Relaxed structures: Ga2O3

A uniaxial stress strained Ga2O3 along [100]. Positive strain is tensile. The atoms and the rest of the lattice relaxed, so that the only stress is the imposed one.

Ga2O3 (C2/m), relaxed in r2SCAN (VASP):
{"group": "C2/m", "cell": {"a": 12.282, "b": 3.048, "c": 5.827, "beta": 103.81}, "sites": [["Ga", "4i", 0.091, 0, 0.2957], ["Ga", "4i", 0.1584, 0.5, 0.8155], ["O", "4i", 0.004, 0.5, 0.2441], ["O", "4i", 0.1645, 0, 0.6102], ["O", "4i", 0.1733, 0, 0.0632]]}

Ga2O3 (C2/m), relaxed in vdW-DF2 (VASP):
{"group": "C2/m", "cell": {"a": 12.677, "b": 3.144, "c": 5.986, "beta": 103.7}, "sites": [["Ga", "4i", 0.0901, 0, 0.2938], ["Ga", "4i", 0.1583, 0.5, 0.8133], ["O", "4i", 0.0041, 0.5, 0.2431], ["O", "4i", 0.1634, 0, 0.6088], ["O", "4i", 0.174, 0, 0.0639]]}

Ga2O3 (C2/m), -0.8% uniaxial strain along [100], relaxed in r2SCAN (VASP):
{"group": "C2/m", "cell": {"a": 12.185, "b": 3.055, "c": 5.841, "beta": 103.8}, "sites": [["Ga", "4i", 0.0918, 0, 0.297], ["Ga", "4i", 0.1585, 0.5, 0.8155], ["O", "4i", 0.0046, 0.5, 0.2452], ["O", "4i", 0.1654, 0, 0.611], ["O", "4i", 0.1729, 0, 0.0623]]}

Ga2O3 (C2/m), -0.8% uniaxial strain along [100], relaxed in PBEsol (VASP):
{"group": "C2/m", "cell": {"a": 12.183, "b": 3.057, "c": 5.83, "beta": 103.73}, "sites": [["Ga", "4i", 0.0913, 0, 0.2966], ["Ga", "4i", 0.1587, 0.5, 0.8142], ["O", "4i", 0.0044, 0.5, 0.2452], ["O", "4i", 0.166, 0, 0.6103], ["O", "4i", 0.1728, 0, 0.062]]}

Ga2O3 (C2/m), -0.8% uniaxial strain along [100], relaxed in vdW-DF2 (VASP):
{"group": "C2/m", "cell": {"a": 12.577, "b": 3.152, "c": 6.0, "beta": 103.7}, "sites": [["Ga", "4i", 0.0908, 0, 0.2951], ["Ga", "4i", 0.1583, 0.5, 0.8133], ["O", "4i", 0.0046, 0.5, 0.2439], ["O", "4i", 0.1639, 0, 0.6096], ["O", "4i", 0.1737, 0, 0.0634]]}

Ga2O3 (C2/m), -1.6% uniaxial strain along [100], relaxed in r2SCAN (VASP):
{"group": "C2/m", "cell": {"a": 12.087, "b": 3.062, "c": 5.858, "beta": 103.84}, "sites": [["Ga", "4i", 0.0927, 0, 0.2983], ["Ga", "4i", 0.1586, 0.5, 0.8155], ["O", "4i", 0.0053, 0.5, 0.2466], ["O", "4i", 0.1664, 0, 0.6119], ["O", "4i", 0.1724, 0, 0.0612]]}

Ga2O3 (C2/m), -1.6% uniaxial strain along [100], relaxed in PBEsol (VASP):
{"group": "C2/m", "cell": {"a": 12.085, "b": 3.064, "c": 5.847, "beta": 103.74}, "sites": [["Ga", "4i", 0.0923, 0, 0.2984], ["Ga", "4i", 0.1586, 0.5, 0.8146], ["O", "4i", 0.0052, 0.5, 0.2468], ["O", "4i", 0.167, 0, 0.6115], ["O", "4i", 0.1723, 0, 0.0611]]}

Ga2O3 (C2/m), -1.6% uniaxial strain along [100], relaxed in vdW-DF2 (VASP):
{"group": "C2/m", "cell": {"a": 12.475, "b": 3.16, "c": 6.016, "beta": 103.71}, "sites": [["Ga", "4i", 0.0915, 0, 0.2964], ["Ga", "4i", 0.1583, 0.5, 0.8133], ["O", "4i", 0.0052, 0.5, 0.2449], ["O", "4i", 0.1646, 0, 0.6104], ["O", "4i", 0.1734, 0, 0.0628]]}

Ga2O3 (C2/m), -2.4% uniaxial strain along [100], relaxed in r2SCAN (VASP):
{"group": "C2/m", "cell": {"a": 11.988, "b": 3.069, "c": 5.873, "beta": 103.87}, "sites": [["Ga", "4i", 0.0936, 0, 0.2995], ["Ga", "4i", 0.1586, 0.5, 0.8155], ["O", "4i", 0.006, 0.5, 0.248], ["O", "4i", 0.1674, 0, 0.6128], ["O", "4i", 0.1718, 0, 0.0601]]}

Ga2O3 (C2/m), -2.4% uniaxial strain along [100], relaxed in PBEsol (VASP):
{"group": "C2/m", "cell": {"a": 11.987, "b": 3.071, "c": 5.865, "beta": 103.81}, "sites": [["Ga", "4i", 0.0935, 0, 0.2999], ["Ga", "4i", 0.1585, 0.5, 0.8149], ["O", "4i", 0.0061, 0.5, 0.2483], ["O", "4i", 0.1681, 0, 0.6128], ["O", "4i", 0.1717, 0, 0.0601]]}

Ga2O3 (C2/m), -2.4% uniaxial strain along [100], relaxed in vdW-DF2 (VASP):
{"group": "C2/m", "cell": {"a": 12.374, "b": 3.168, "c": 6.032, "beta": 103.74}, "sites": [["Ga", "4i", 0.0923, 0, 0.2978], ["Ga", "4i", 0.1583, 0.5, 0.8134], ["O", "4i", 0.0058, 0.5, 0.246], ["O", "4i", 0.1654, 0, 0.6113], ["O", "4i", 0.173, 0, 0.0621]]}

Ga2O3 (C2/m), -2.4% uniaxial strain along [100], other dimensions held, relaxed in r2SCAN (VASP):
{"group": "C2/m", "cell": {"a": 11.988, "b": 3.048, "c": 5.82, "beta": 103.49}, "sites": [["Ga", "4i", 0.0928, 0, 0.2994], ["Ga", "4i", 0.1592, 0.5, 0.8152], ["O", "4i", 0.005, 0.5, 0.2483], ["O", "4i", 0.1686, 0, 0.6117], ["O", "4i", 0.1717, 0, 0.0596]]}

Ga2O3 (C2/m), -2.4% uniaxial strain along [100], other dimensions held, relaxed in PBEsol (VASP):
{"group": "C2/m", "cell": {"a": 11.987, "b": 3.05, "c": 5.806, "beta": 103.4}, "sites": [["Ga", "4i", 0.0927, 0, 0.2999], ["Ga", "4i", 0.159, 0.5, 0.8149], ["O", "4i", 0.0051, 0.5, 0.2487], ["O", "4i", 0.1693, 0, 0.6118], ["O", "4i", 0.1716, 0, 0.0596]]}

Ga2O3 (C2/m), -2.4% uniaxial strain along [100], other dimensions held, relaxed in vdW-DF2 (VASP):
{"group": "C2/m", "cell": {"a": 12.374, "b": 3.145, "c": 5.978, "beta": 103.4}, "sites": [["Ga", "4i", 0.0918, 0, 0.2976], ["Ga", "4i", 0.1588, 0.5, 0.8137], ["O", "4i", 0.005, 0.5, 0.2463], ["O", "4i", 0.1666, 0, 0.6104], ["O", "4i", 0.1728, 0, 0.0613]]}
